Computed properties of ZrTaMo2Si8 (C222)

ZrTaMo2Si8 was derived from TiWSi4 (F222; itself made from TiSi2 by substitution) by replacing Ti by Zr, then replacing 50% of the Zr by Ta in an ordered pattern, then replacing W by Mo.

How was it computed?
We optimised the atoms and lattice with plane-wave PBEsol, keeping the symmetry. For comparison we relaxed it with the machine-learned potential PET-OMAD-S and r2SCAN.

Computing times, on virtual CPUs of a shared Intel Xeon (Granite Rapids) server
Method | k-points | One run
PBEsol | 7×5×5 | 76 s on 1 CPU
r2SCAN | 7×5×5 | 46 s on 1 CPU
PET-OMAD-S | n/a | under 1 s on 1 CPU
One run is the wall time to compute the 12-atom cell from scratch, at fixed geometry with those k-points, plus any analysis of its bands, orbitals and charges, which differs between methods.

The density of states is a broadened average over interpolated bands, and can be 20% or more from the value at the Fermi level itself.

Where are the atoms?
The crystal is orthorhombic (C222). Its primitive cell in fractional coordinates:
a, b, c = 4.742, 6.012, 6.012 Å; α, β, γ = 91.61°, 90°, 90°
Si 0.4954 0.652 0.6564
Si 0.0046 0.1564 0.152
Si 0.4954 0.348 0.3436
Si 0.0046 0.8436 0.848
Si 0.75 0.6537 0.1537
Si 0.25 0.1572 0.6572
Si 0.75 0.3463 0.8463
Si 0.25 0.8428 0.3428
Ta 0.25 0.5 0
Zr 0.75 0 0.5
Mo 0.5086 0 0
Mo 0.9914 0.5 0.5

What does the calculation predict?
Property | Method and value
Formation energy (eV/atom) | PBEsol gives −0.531, PET-OMAD-S gives −0.542, r2SCAN gives −0.392
Volume per atom (Å³) | PBEsol gives 14.27, PET-OMAD-S gives 14.21, r2SCAN gives 14.49
Bulk modulus (GPa) | PET-OMAD-S gives 171
Density of states within 0.4 eV of E_F (states/eV per atom) | PBEsol gives 0.36, r2SCAN gives 0.31

It has no band gap in PBEsol.

What is known of its stability?
At 0 K, PET-OMAD-S finds no imaginary vibration in a supercell of 24 atoms.